Monoclinic Gd2TaNbO8 from first principles

Gd2TaNbO8 was derived from GdTaO4 (P2/c) by replacing 50% of the Ta by Nb in an ordered pattern.

How was it computed?
VASP relaxed the cell in PBEsol, with PBE PAW potentials (O, Nb_sv, Gd, Ta_pv), a 520 eV cutoff, Gaussian smearing of 0.02 eV. That geometry also served for the hybrid HSE06 (VASP). A copy was also relaxed with the machine-learned potential SevenNet-l3i5.

Computing times, on virtual CPUs of a shared Intel Xeon server
Method | k-points | One run
PBEsol (VASP) | 5×5×5 | 3.6 min on 16 CPUs
r2SCAN (VASP) | 5×5×5 | 3.9 min on 16 CPUs
HSE06 (VASP) | 3×3×3 | 27 min on 16 CPUs
SevenNet-l3i5 | n/a | under 1 s on 1 CPU
One run is the wall time to compute the 12-atom cell from scratch, at fixed geometry with those k-points, plus any analysis of its bands, orbitals and charges, which differs between methods.

PBEsol: Without U the 4f levels lie too near the Fermi level. HSE06: An open 4f shell can settle in one of several states. The spins were started parallel, and another order may lie lower.

What does the calculation predict?
Property | PBEsol | HSE06 | SevenNet-l3i5
Band gap (eV) | 3.28 | 5.11 | n/a
Formation energy (eV/atom) | −3.299 | n/a | −3.150
Spin moment per atom (μB) | 1.17 | 1.17 | n/a
Volume per atom (Å³) | 12.41 | n/a | 12.98
Bulk modulus (GPa) | n/a | n/a | 137

In PBEsol the valence edge is mainly O p; the conduction edge is mainly Gd f and Nb d.

What is known of its stability?
At 0 K, SevenNet-l3i5 finds no imaginary vibration in a supercell of 48 atoms.

Where are the atoms?
Monoclinic, P2 (No. 3), with a = 5.148 Å, b = 5.465 Å, c = 5.332 Å, β = 96.7°
O 2e (0.747, 0.082, 0.148), 2e (0.252, 0.916, 0.354), 2e (0.266, 0.440, 0.237), 2e (0.729, 0.559, 0.261)
Gd 1b (0, 0.238, 1/2), 1a (0, 0.764, 0)
Nb 1d (1/2, 0.696, 1/2)
Ta 1c (1/2, 0.308, 0)

Gd has 8 O at 2.32 to 2.49 Å; Ta has 6 O at 1.88 to 2.20 Å; Nb has 6 O at 1.86 to 2.23 Å.